Relaxed structures from a DFT study of Au on Al's site in LaAlO3 (R-3c)

They can include metastable forms and reference structures, such as a clean host or a free molecule. Learned potentials proposed many of the starting structures, and made any amorphous part.

A periodic cell (Al15AuLa16O48), relaxed in HSE06:
80
Lattice="-5.3688 3.0997 8.7405 -5.3688 -3.0997 -8.7405 0 -6.1993 8.7405" pbc="T T T"
La -5.385 -3.033 -5.445
O -6.708 -2.427 -3.359
O -5.199 -4.642 -3.296
O -4.021 -2.225 -3.208
Al -5.363 -3.105 -2.2
O -6.716 -3.982 -1.191
La -5.388 -6.151 -1.06
La -8.023 -1.608 -1.143
O -5.555 -1.562 -1.099
La -2.739 -1.584 -1.121
O -4.033 -3.782 -1.033
O -9.349 -1.064 0.907
O -6.706 -5.535 0.99
O -2.388 -3.017 0.982
O -4.022 -0.878 1.007
O -7.827 -3.12 1.107
La -5.371 -3.077 1.081
O -6.701 -0.665 1.171
O -4.897 -7.47 1.291
O -3.994 -5.087 1.275
O -1.373 -0.515 1.311
Al -8.038 -1.556 2.187
Al -2.699 -1.561 2.185
Al -5.338 -6.081 2.259
O -4.029 -2.492 3.133
O -6.72 -7.095 3.186
O -9.398 -2.435 3.176
La -5.364 -0.008 3.246
O -8.349 0.058 3.169
La -8.095 -4.637 3.272
O -5.673 -4.605 3.302
La -2.649 -4.623 3.285
O -1.352 -2.221 3.344
O -2.906 -0.027 3.311
O -6.721 -2.155 3.384
O -4.003 -6.684 3.533
Al -5.369 -3.099 4.36
O -6.729 0.501 5.207
O -4.018 -4.045 5.337
O -7.832 -6.168 5.41
O -9.382 -3.972 5.369
La -8.088 -1.573 5.431
O -5.063 -1.588 5.409
La -2.642 -1.561 5.445
La -5.375 -6.189 5.478
O -1.34 -3.759 5.536
O -4.023 0.907 5.544
O -2.379 -6.256 5.562
O -6.706 -3.707 5.587
Al -8.038 -4.637 6.533
Al -2.699 -4.642 6.531
Al -5.399 -0.123 6.466
O -9.369 -5.687 7.391
O -6.747 -1.137 7.437
O -5.84 1.222 7.495
O -4.034 -5.535 7.553
La -5.364 -3.126 7.639
O -2.908 -3.081 7.61
O -6.717 -5.325 7.715
O -8.358 -3.193 7.741
O -4.025 -0.677 7.723
O -1.383 -5.117 7.809
Al -5.368 -6.2 8.731
Al -8.054 -1.555 8.729
Al -2.683 -1.552 8.729
La -7.998 -4.62 9.846
O -5.182 -4.639 9.821
O -6.704 -2.421 9.752
La -5.352 -0.04 9.768
La -2.713 -4.593 9.865
O -4.018 -2.219 9.911
Al -5.374 -3.092 10.917
O -6.715 -3.973 11.931
O -5.538 -1.558 12.018
O -4.031 -3.772 12.079
Al -8.052 -4.646 13.105
Al -2.685 -4.648 13.102
Al -5.368 0.003 13.096
La -5.349 -3.154 14.151
Au -5.369 -3.095 17.461

A periodic cell (Al15AuLa16O48, charge +2), relaxed in DD-RSH-CAM:
80
Lattice="-5.3688 3.0997 8.7405 -5.3688 -3.0997 -8.7405 0 -6.1993 8.7405" pbc="T T T"
La -5.375 -3.091 -5.399
O -5.243 -4.634 -3.285
O -6.784 -2.427 -3.269
O -4.102 -2.197 -3.274
Al -5.374 -3.093 -2.191
La -5.352 -6.079 -1.111
O -6.658 -3.976 -1.1
O -3.971 -3.774 -1.106
La -7.969 -1.623 -1.109
O -5.486 -1.552 -1.086
La -2.797 -1.579 -1.11
Al -2.692 -4.643 0.004
O -2.52 -3.044 1.047
O -5.058 -7.722 1.101
O -6.775 -5.573 1.071
O -4.107 -5.243 1.131
O -7.888 -3.103 1.115
La -5.377 -3.095 1.125
O -9.574 -1.043 1.144
O -4.146 -0.905 1.14
O -6.84 -0.633 1.06
O -1.526 -0.473 1.116
Al -5.381 -6.139 2.225
Al -8.013 -1.566 2.225
Al -2.733 -1.573 2.223
O -6.642 -7.131 3.242
O -1.243 -2.176 3.23
O -3.968 -6.809 3.305
La -2.692 -4.654 3.294
La -8.066 -4.636 3.293
O -5.578 -4.64 3.299
O -9.284 -2.47 3.316
O -3.937 -2.511 3.284
O -6.599 -2.155 3.274
O -8.231 0.009 3.256
La -5.364 0.011 3.292
O -2.865 -0.03 3.325
Al -2.692 -7.743 4.374
Al -5.375 -3.093 4.374
Al -0.007 -3.093 4.374
O -7.887 -6.157 5.423
O -1.467 -3.718 5.431
O -5.174 -1.547 5.449
O -6.785 0.622 5.442
La -5.388 -6.198 5.455
O -2.521 -6.196 5.491
O -9.509 -4.011 5.517
O -4.152 -4.033 5.473
O -6.814 -3.675 5.463
La -2.686 -1.552 5.454
La -8.06 -1.533 5.453
O -4.11 0.943 5.506
Al -8.018 -4.613 6.524
Al -2.739 -4.621 6.523
Al -5.371 -0.047 6.523
O -9.225 -5.714 7.631
O -6.606 -5.282 7.608
O -1.177 -5.144 7.603
La -5.374 -3.093 7.622
O -2.863 -3.083 7.633
O -6.646 -0.944 7.617
O -5.693 1.535 7.647
O -3.912 -5.554 7.688
O -8.232 -3.142 7.701
O -3.977 -0.614 7.677
Al -5.376 -6.193 8.744
Au -0.007 -6.193 8.744
Al -2.692 -1.544 8.744
O -5.265 -4.635 9.833
O -4.094 -2.211 9.847
La -7.954 -4.608 9.858
La -2.782 -4.564 9.856
O -6.781 -2.413 9.853
La -5.4 -0.108 9.859
Al -5.378 -3.094 10.939
O -6.65 -3.99 12.021
O -3.968 -3.76 12.016
O -5.509 -1.553 12.033
Al -2.692 -4.643 13.114
La -5.377 -3.096 14.147

A periodic cell (Al15AuLa16O48, charge +1, net moment 1 μB), relaxed in DD-RSH-CAM:
80
Lattice="-5.3688 3.0997 8.7405 -5.3688 -3.0997 -8.7405 0 -6.1993 8.7405" pbc="T T T"
La -5.378 -3.07 -5.4
Al -2.688 -1.551 -4.376
O -6.709 -2.424 -3.356
O -5.201 -4.646 -3.286
O -4.023 -2.235 -3.205
Al -5.373 -3.107 -2.193
O -6.729 -3.974 -1.187
La -5.384 -6.137 -1.092
La -8.004 -1.603 -1.139
O -5.539 -1.561 -1.097
La -2.786 -1.583 -1.118
O -4.046 -3.787 -1.023
Al -2.688 -4.651 -0.006
Al -5.372 -0.002 -0.006
O -9.358 -1.043 0.916
O -6.7 -5.545 0.985
O -2.432 -3.037 1.022
O -4.013 -0.869 1.005
O -7.837 -3.122 1.117
La -5.373 -3.098 1.094
O -4.96 -7.582 1.182
O -4.003 -5.185 1.243
O -6.7 -0.676 1.175
O -1.351 -0.537 1.313
Al -5.359 -6.132 2.226
Al -8.029 -1.566 2.204
Al -2.716 -1.57 2.2
O -4.048 -2.476 3.149
O -6.72 -7.109 3.17
O -9.41 -2.428 3.181
O -8.308 0.033 3.199
La -8.08 -4.638 3.28
O -5.638 -4.632 3.293
La -2.678 -4.638 3.281
La -5.372 -0.016 3.27
O -2.907 -0.029 3.311
O -6.725 -2.182 3.389
O -1.365 -2.231 3.357
O -4.027 -6.77 3.454
Al -5.372 -3.101 4.364
Al -0.004 -3.101 4.364
Al -2.688 1.548 4.364
O -4.02 -4.021 5.339
O -6.717 0.569 5.276
O -7.838 -6.173 5.418
O -9.379 -3.971 5.371
La -8.067 -1.564 5.446
O -5.107 -1.57 5.435
La -2.665 -1.565 5.449
La -5.374 -6.187 5.458
O -2.437 -6.235 5.53
O -1.335 -3.774 5.547
O -6.696 -3.726 5.579
O -4.025 0.907 5.558
Al -8.029 -4.632 6.528
Al -2.716 -4.637 6.525
Al -5.386 -0.07 6.502
O -9.394 -5.665 7.415
O -6.742 -1.019 7.485
O -5.784 1.378 7.55
O -4.045 -5.526 7.553
La -5.37 -3.104 7.635
O -2.908 -3.081 7.612
O -6.731 -5.333 7.723
O -8.312 -3.166 7.707
O -4.044 -0.657 7.743
O -1.386 -5.159 7.812
Au -0.003 -6.201 8.734
Al -2.688 -1.552 8.734
La -7.958 -4.62 9.847
O -5.206 -4.641 9.826
O -6.699 -2.416 9.751
La -5.362 -0.065 9.819
La -2.741 -4.598 9.867
O -4.016 -2.228 9.916
Al -5.372 -3.095 10.921
O -6.721 -3.967 11.934
O -5.544 -1.557 12.015
O -4.037 -3.779 12.084
La -5.366 -3.132 14.129

A periodic cell (Al15AuLa16O48, net moment 2 μB), relaxed in DD-RSH-CAM:
80
Lattice="-5.3688 3.0997 8.7405 -5.3688 -3.0997 -8.7405 0 -6.1993 8.7405" pbc="T T T"
La -5.379 -3.085 -5.431
O -6.698 -2.429 -3.367
O -5.189 -4.64 -3.289
O -4.013 -2.227 -3.2
Al -5.369 -3.104 -2.196
O -6.719 -3.979 -1.192
La -5.383 -6.165 -1.106
La -8.012 -1.567 -1.121
O -5.542 -1.561 -1.103
La -2.774 -1.56 -1.111
O -4.034 -3.773 -1.025
O -6.699 -5.596 0.951
O -2.437 -3.051 1.027
O -9.267 -1.116 0.96
O -4.028 -0.879 1.001
O -7.775 -3.174 1.148
La -5.36 -3.106 1.083
O -4.951 -7.608 1.163
O -4.005 -5.201 1.231
O -6.676 -0.675 1.181
O -1.435 -0.56 1.392
Al -5.359 -6.154 2.206
Al -8.013 -1.581 2.202
Al -2.722 -1.566 2.213
O -6.718 -7.151 3.131
O -4.052 -2.491 3.143
O -9.404 -2.438 3.191
O -8.298 0.029 3.214
La -8.08 -4.644 3.27
O -5.648 -4.646 3.277
La -2.668 -4.639 3.272
La -5.378 -0.004 3.271
O -4.028 -6.78 3.437
O -6.715 -2.171 3.403
O -1.367 -2.24 3.371
O -2.962 -0.042 3.366
Al -5.369 -3.1 4.36
O -9.369 -3.959 5.349
O -4.022 -4.029 5.318
O -6.709 0.581 5.284
O -7.774 -6.157 5.355
La -8.069 -1.561 5.448
O -5.089 -1.554 5.443
La -5.359 -6.195 5.451
O -2.439 -6.228 5.507
O -1.334 -3.76 5.529
La -2.658 -1.555 5.452
O -6.684 -3.709 5.579
O -4.019 0.952 5.59
Al -8.015 -4.634 6.508
Al -2.723 -4.619 6.519
Al -5.378 -0.046 6.514
O -9.302 -5.64 7.328
O -4.061 -5.525 7.54
O -6.732 -1 7.489
La -5.377 -3.095 7.639
O -2.962 -3.026 7.572
O -5.786 1.406 7.56
O -6.709 -5.321 7.72
O -8.3 -3.149 7.693
O -1.469 -5.083 7.761
O -4.039 -0.604 7.77
Al -5.368 -6.199 8.731
Al -8.052 -1.55 8.731
Al -2.684 -1.55 8.73
O -6.702 -2.427 9.745
La -7.963 -4.639 9.831
O -5.194 -4.639 9.824
La -2.725 -4.633 9.841
La -5.354 -0.035 9.825
O -4.017 -2.221 9.913
Al -5.368 -3.096 10.918
O -6.725 -3.972 11.921
O -5.548 -1.559 12.01
O -4.038 -3.771 12.088
Al -8.053 -4.65 13.101
Al -2.684 -4.649 13.101
Al -5.368 0 13.101
La -5.357 -3.113 14.151
Au -5.368 -3.1 17.471

A periodic cell (Al15AuLa16O48, charge -1, net moment 1 μB), relaxed in DD-RSH-CAM:
80
Lattice="-5.3688 3.0997 8.7405 -5.3688 -3.0997 -8.7405 0 -6.1993 8.7405" pbc="T T T"
La -5.386 -3.048 -5.481
O -6.7 -2.428 -3.364
O -5.201 -4.643 -3.286
O -4.011 -2.23 -3.19
Al -5.367 -3.105 -2.197
O -6.716 -3.981 -1.187
La -5.402 -6.18 -1.073
La -8.038 -1.568 -1.116
O -5.556 -1.563 -1.097
La -2.74 -1.564 -1.097
O -4.034 -3.778 -1.026
Al -5.372 -0.002 -0.004
O -6.708 -5.587 0.959
O -2.413 -3.042 1.002
O -9.254 -1.112 0.956
O -4.038 -0.882 1.007
O -7.779 -3.178 1.149
La -5.363 -3.094 1.072
O -6.672 -0.68 1.189
O -4.894 -7.516 1.324
O -4.003 -5.126 1.266
O -1.453 -0.557 1.391
Al -8.023 -1.579 2.197
Al -2.719 -1.561 2.211
Al -5.347 -6.105 2.252
O -4.05 -2.498 3.132
O -6.734 -7.131 3.155
O -9.409 -2.433 3.19
O -8.329 0.052 3.198
La -8.103 -4.645 3.264
O -5.681 -4.62 3.29
La -2.648 -4.628 3.277
La -5.383 0.002 3.259
O -6.725 -2.158 3.409
O -1.372 -2.241 3.369
O -2.967 -0.04 3.372
O -4.011 -6.695 3.536
Al -2.685 -7.744 4.375
Al -5.372 -3.1 4.362
Al -0.003 -3.095 4.356
O -6.72 0.528 5.235
O -7.773 -6.15 5.347
O -4.023 -4.048 5.316
O -9.368 -3.949 5.345
La -8.098 -1.567 5.44
O -5.064 -1.573 5.423
La -5.366 -6.203 5.478
O -1.339 -3.759 5.523
La -2.641 -1.551 5.457
O -2.392 -6.25 5.559
O -6.69 -3.7 5.598
O -4.021 0.947 5.588
Al -8.024 -4.638 6.51
Al -2.722 -4.617 6.525
Al -5.397 -0.107 6.488
O -9.292 -5.665 7.289
O -6.755 -1.131 7.444
O -4.068 -5.522 7.547
O -5.853 1.211 7.543
O -2.971 -3.018 7.563
O -6.711 -5.328 7.722
O -8.355 -3.188 7.733
La -5.377 -3.116 7.66
O -1.489 -5.032 7.777
O -4.027 -0.634 7.757
Au -0.006 -6.18 8.697
Al -8.059 -1.564 8.732
Al -2.69 -1.554 8.73
La -8.006 -4.651 9.839
O -5.189 -4.644 9.831
La -2.706 -4.636 9.848
O -6.714 -2.434 9.755
La -5.354 0.006 9.776
O -4.024 -2.224 9.914
Al -5.378 -3.094 10.918
O -6.73 -3.969 11.929
O -5.543 -1.562 12.019
O -4.046 -3.773 12.091
Al -2.686 -4.647 13.107
La -5.345 -3.131 14.166

A periodic cell (Al15AuLa16O48, charge -2), relaxed in DD-RSH-CAM:
80
Lattice="-5.3688 3.0997 8.7405 -5.3688 -3.0997 -8.7405 0 -6.1993 8.7405" pbc="T T T"
La -5.37 -3.086 -5.677
Al -5.365 -6.187 -4.351
Al -2.694 -1.561 -4.351
O -5.239 -4.663 -3.252
O -4.106 -2.194 -3.274
O -6.808 -2.43 -3.234
Al -5.362 -3.112 -2.207
O -6.623 -3.972 -1.079
O -3.952 -3.725 -1.097
La -7.938 -1.547 -1.086
O -5.475 -1.538 -1.099
La -2.806 -1.514 -1.054
La -5.364 -6.223 -1.036
O -6.812 -0.604 1.034
O -6.808 -5.567 1.052
O -4.099 -5.215 1.123
O -7.827 -3.133 1.143
La -5.362 -3.111 1.083
O -2.507 -3.113 1.058
O -4.182 -0.939 1.134
O -5.147 -7.618 1.211
O -1.584 -0.59 1.221
O -9.454 -1.069 1.335
Al -5.369 -6.157 2.207
Al -8.012 -1.572 2.231
Al -2.712 -1.557 2.206
La -2.668 -4.633 3.235
O -6.657 -7.109 3.289
La -8.054 -4.672 3.25
O -5.588 -4.629 3.253
O -3.907 -2.531 3.259
O -1.212 -2.18 3.251
O -6.556 -2.119 3.251
O -8.205 0.034 3.273
La -5.371 0.03 3.265
O -3.932 -6.754 3.357
O -9.21 -2.545 3.424
O -2.921 -0.026 3.386
Al -5.36 -3.091 4.352
Al -2.7 1.557 4.391
O -7.875 -6.165 5.43
La -5.368 -6.231 5.441
O -4.16 -4.086 5.426
O -6.836 -3.661 5.403
O -1.493 -3.721 5.351
O -5.097 -1.558 5.415
O -6.782 0.57 5.382
O -2.491 -6.225 5.513
O -9.554 -4.08 5.539
La -8.098 -1.535 5.472
La -2.643 -1.521 5.457
O -4.158 0.983 5.509
Al -7.985 -4.607 6.525
Al -2.723 -4.591 6.515
Al -5.406 -0.093 6.522
O -6.443 -5.236 7.511
O -2.953 -2.943 7.518
O -6.663 -1.196 7.484
O -8.268 -3.094 7.649
La -5.348 -3.119 7.637
O -3.915 -5.537 7.69
O -1.427 -4.925 7.685
O -3.942 -0.53 7.678
O -8.839 -5.469 7.826
O -6.012 1.016 7.8
Au -5.155 2.779 7.989
Al -5.359 -6.155 8.74
Al -8.039 -1.572 8.706
Al -2.706 -1.52 8.721
La -2.583 -4.688 9.775
O -5.202 -4.643 9.838
O -6.801 -2.475 9.831
O -4.112 -2.166 9.816
La -5.364 0.046 9.845
La -8.115 -4.649 9.864
Al -5.36 -3.096 10.857
O -6.629 -3.983 12.017
O -3.966 -3.726 12.015
O -5.511 -1.547 11.991
La -5.407 -3.079 13.969

A periodic cell (Al15AuLa16O48), relaxed in DD-RSH-CAM:
80
Lattice="-5.3688 3.0997 8.7405 -5.3688 -3.0997 -8.7405 0 -6.1993 8.7405" pbc="T T T"
La -5.384 -3.032 -5.442
O -6.705 -2.424 -3.36
O -5.2 -4.643 -3.294
O -4.018 -2.229 -3.205
Al -5.363 -3.106 -2.2
O -6.718 -3.979 -1.193
La -5.39 -6.152 -1.058
La -8.025 -1.607 -1.144
O -5.553 -1.561 -1.1
La -2.736 -1.587 -1.122
O -4.036 -3.783 -1.032
O -9.348 -1.053 0.908
O -6.705 -5.523 0.993
O -2.392 -3.018 0.987
O -4.018 -0.874 1.005
O -7.834 -3.117 1.103
La -5.369 -3.079 1.08
O -6.698 -0.668 1.172
O -4.912 -7.464 1.294
O -3.989 -5.092 1.273
O -1.365 -0.524 1.309
Al -8.039 -1.557 2.186
Al -2.698 -1.56 2.186
Al -5.336 -6.079 2.26
O -4.032 -2.481 3.136
O -6.725 -7.087 3.191
O -9.401 -2.433 3.175
La -5.365 -0.009 3.247
O -8.343 0.056 3.17
La -8.093 -4.637 3.272
O -5.659 -4.605 3.302
La -2.65 -4.622 3.287
O -1.357 -2.225 3.348
O -2.9 -0.023 3.306
O -6.724 -2.164 3.38
O -4.004 -6.693 3.533
Al -5.368 -3.099 4.36
O -6.729 0.508 5.207
O -4.014 -4.036 5.34
O -7.838 -6.172 5.415
O -9.378 -3.969 5.366
La -8.088 -1.575 5.43
O -5.078 -1.589 5.41
La -2.644 -1.561 5.445
La -5.374 -6.188 5.477
O -1.336 -3.762 5.538
O -4.018 0.897 5.538
O -2.385 -6.254 5.561
O -6.703 -3.718 5.585
Al -8.039 -4.638 6.532
Al -2.697 -4.641 6.533
Al -5.401 -0.123 6.465
O -9.376 -5.676 7.396
O -6.753 -1.13 7.441
O -5.826 1.22 7.486
O -4.037 -5.532 7.552
La -5.364 -3.125 7.64
O -2.901 -3.083 7.614
O -6.721 -5.328 7.717
O -8.352 -3.192 7.736
O -4.026 -0.688 7.721
O -1.384 -5.13 7.809
Al -5.368 -6.2 8.731
Al -8.054 -1.555 8.729
Al -2.684 -1.552 8.729
La -8.001 -4.616 9.848
O -5.184 -4.64 9.822
O -6.702 -2.42 9.751
La -5.35 -0.039 9.766
La -2.712 -4.593 9.864
O -4.017 -2.222 9.912
Al -5.374 -3.092 10.917
O -6.718 -3.969 11.929
O -5.537 -1.558 12.017
O -4.035 -3.774 12.08
Al -8.052 -4.646 13.105
Al -2.685 -4.647 13.102
Al -5.368 0.003 13.096
La -5.348 -3.156 14.15
Au -5.369 -3.096 17.463

A periodic cell (Al15AuLa16O48, charge -1, net moment 1 μB), relaxed in HSE06:
80
Lattice="-5.3688 3.0997 8.7405 -5.3688 -3.0997 -8.7405 0 -6.1993 8.7405" pbc="T T T"
La -5.325 -3.104 -5.492
O -4.121 -2.27 -3.36
O -6.793 -2.471 -3.284
O -5.285 -4.701 -3.203
Al -5.373 -3.097 -2.199
O -5.466 -1.499 -1.177
La -5.357 -6.137 -1.104
O -3.941 -3.705 -1.1
La -8.022 -1.532 -1.075
La -2.711 -1.547 -1.114
O -6.626 -3.923 -1.034
Al -2.685 -4.645 -0.004
O -6.798 -5.685 1.001
O -4.116 -5.35 1.012
O -6.861 -0.686 0.962
O -1.705 -0.714 0.955
La -5.361 -3.112 1.074
O -2.611 -3.173 1.18
O -4.236 -0.974 1.156
O -7.797 -3.259 1.26
O -9.448 -1.302 1.331
O -5.113 -7.76 1.379
Al -5.361 -6.162 2.208
Al -2.722 -1.563 2.198
Al -7.984 -1.613 2.253
O -5.519 -4.547 3.137
O -1.153 -2.115 3.192
O -8.19 0.091 3.16
O -2.78 0.056 3.199
La -8.055 -4.689 3.275
La -2.673 -4.636 3.257
O -6.522 -2.064 3.286
La -5.343 0.048 3.26
O -6.621 -7.003 3.36
O -3.919 -6.706 3.372
O -3.87 -2.409 3.405
O -9.152 -2.492 3.537
Al -10.732 -3.103 4.376
Al -5.368 -3.096 4.363
O -1.558 -3.732 5.238
O -6.868 -3.779 5.318
O -6.809 0.503 5.345
O -4.204 -4.135 5.424
La -2.676 -1.507 5.442
O -4.107 0.799 5.351
O -7.944 -6.251 5.513
La -5.388 -6.243 5.46
La -8.061 -1.553 5.48
O -2.523 -6.283 5.584
O -9.592 -4.101 5.569
O -5.216 -1.65 5.591
Al -8.007 -4.632 6.525
Al -2.762 -4.574 6.49
Al -5.374 -0.033 6.511
O -5.648 1.58 7.292
O -2.982 -2.889 7.446
O -6.491 -5.216 7.555
O -1.385 -4.83 7.553
O -8.127 -3.024 7.556
La -5.384 -3.078 7.655
O -6.625 -0.833 7.718
O -3.954 -0.468 7.735
O -8.971 -5.51 7.782
O -3.898 -5.505 7.755
Al -5.37 -6.192 8.73
Al -2.695 -1.537 8.731
La -2.683 -4.667 9.778
La -8.03 -4.644 9.85
O -6.799 -2.484 9.834
O -4.119 -2.26 9.762
La -5.389 -0.047 9.847
O -5.275 -4.696 9.904
Al -5.36 -3.097 10.92
O -5.45 -1.496 11.94
O -3.947 -3.721 12.016
O -6.612 -3.919 12.089
Al -8.05 -4.649 13.107
Al -2.679 -4.649 13.097
La -5.399 -3.108 14.174
Au -5.346 -3.105 17.431
